Relaxed structures: TiVO3

In TiVO3, every V atom was replaced by Co, Ru or Ir. Each began in the structure of TiVO3, and the atoms and the lattice relaxed within its symmetry.

TiVO3 (R3c), spin-polarized, relaxed in PBE (VASP):
{"group": "R3c", "cell": {"a": 5.02, "c": 14.194}, "sites": [["O", "18b", 0.0215, 0.3496, 0.416], ["Ti", "6a", 0, 0, 0.3468], ["V", "6a", 0, 0, 0.1552]]}
